Relaxed structures: Ge2Si

In Ge2Si, every Si atom was replaced by C or Sn. Each began in the structure of Ge2Si, and the atoms and the lattice relaxed within its symmetry.

Ge2Si (Imm2), relaxed in r2SCAN:
{"group": "Imm2", "cell": {"a": 3.951, "b": 11.851, "c": 5.587}, "sites": [["Ge", "2a", 0, 0, 0.9926], ["Ge", "2b", 0, 0.5, 0.7501], ["Ge", "4d", 0, 0.3307, 0.0037], ["Si", "4d", 0, 0.1671, 0.7499]]}

Ge2C (Imm2), relaxed in r2SCAN:
{"group": "Imm2", "cell": {"a": 3.466, "b": 10.474, "c": 4.953}, "sites": [["C", "4d", 0, 0.1723, 0.7522], ["Ge", "2a", 0, 0, 0.9374], ["Ge", "2b", 0, 0.5, 0.7524], ["Ge", "4d", 0, 0.3126, 0.0279]]}

Ge2C (Imm2), relaxed in PBEsol:
{"group": "Imm2", "cell": {"a": 3.433, "b": 10.466, "c": 4.966}, "sites": [["C", "4d", 0, 0.1726, 0.7521], ["Ge", "2a", 0, 0, 0.932], ["Ge", "2b", 0, 0.5, 0.7553], ["Ge", "4d", 0, 0.3115, 0.0293]]}

Ge2Sn (Imm2), relaxed in r2SCAN:
{"group": "Imm2", "cell": {"a": 4.225, "b": 12.677, "c": 5.986}, "sites": [["Ge", "2a", 0, 0, 0.751], ["Ge", "2b", 0, 0.5, 0.0228], ["Ge", "4d", 0, 0.1587, 0.9881], ["Sn", "4d", 0, 0.335, 0.75]]}

Ge2Sn (Imm2), relaxed in PBEsol:
{"group": "Imm2", "cell": {"a": 4.219, "b": 12.656, "c": 5.977}, "sites": [["Ge", "2a", 0, 0, 0.0229], ["Ge", "2b", 0, 0.5, 0.7505], ["Ge", "4d", 0, 0.3412, 0.9881], ["Sn", "4d", 0, 0.165, 0.7502]]}
